Mg3Bi2 (R-3c)

The starting structure is a calculated one from the Alexandria database (agm005218076).

Method
We optimised the atoms and lattice with plane-wave r2SCAN in VASP, keeping the symmetry. For comparison we relaxed it with PBEsol (VASP) and the machine-learned potential PET-MAD-S 1.6.

Computing times, on virtual CPUs of a shared Intel Xeon server
Method | k-points | One run
r2SCAN (VASP) | 4×4×4 | not given
r2SCAN (GPAW) | 4×4×4 | 4.5 min on 8 CPUs
PBEsol (VASP) | 4×4×4 | not given
LAK (VASP) | 4×4×4 | not given
MS-PBEl (VASP) | 4×4×4 | not given
HSE06 (VASP) | 2×2×2 | not given
PET-MAD-S 1.6 | n/a | under 1 s on 1 CPU
One run is the wall time to compute the 10-atom cell from scratch, at fixed geometry with those k-points, plus any analysis of its bands, orbitals and charges, which differs between methods. Semilocal runs correct the energies, forces and stresses of HSE06 (VASP) for a coarse k-mesh, and a single run's time leaves them out.

Spin-orbit coupling is left out of the properties listed below, though the crystal holds Bi.

Properties
Property | r2SCAN | PBEsol | PET-MAD-S 1.6
Band gap (eV) | 0.09 | 0.00 | n/a
Formation energy (eV/atom) | −0.280 | −0.203 | −0.276
Volume per atom (Å³) | 28.81 | 28.01 | 28.96
Bulk modulus (GPa) | n/a | 36 | 32
Shear modulus (GPa) | n/a | 14 | 17
Debye temperature from elasticity (K) | n/a | 169 | 185

The r2SCAN gap is so narrow that the bands may be crossed or inverted.

Experiment
A sample of this composition has been made, with a cell that fits P-3m1 (Matsui et al., 2019).

Stability
At 0 K, PBEsol finds no imaginary vibration at the zone centre.

Structure
The crystal is trigonal (R-3c). Its primitive cell in JSON:
{"lattice_angstrom": [[3.7567, 2.1689, 5.894], [-3.7567, 2.1689, 5.894], [0.0, -4.3379, 5.894]], "species": ["Mg", "Mg", "Mg", "Mg", "Mg", "Mg", "Bi", "Bi", "Bi", "Bi"], "fractional": [[0.5064, 0.9936, 0.25], [0.4936, 0.0064, 0.75], [0.25, 0.5064, 0.9936], [0.75, 0.4936, 0.0064], [0.9936, 0.25, 0.5064], [0.0064, 0.75, 0.4936], [0.1186, 0.1186, 0.1186], [0.8814, 0.8814, 0.8814], [0.3814, 0.3814, 0.3814], [0.6186, 0.6186, 0.6186]]}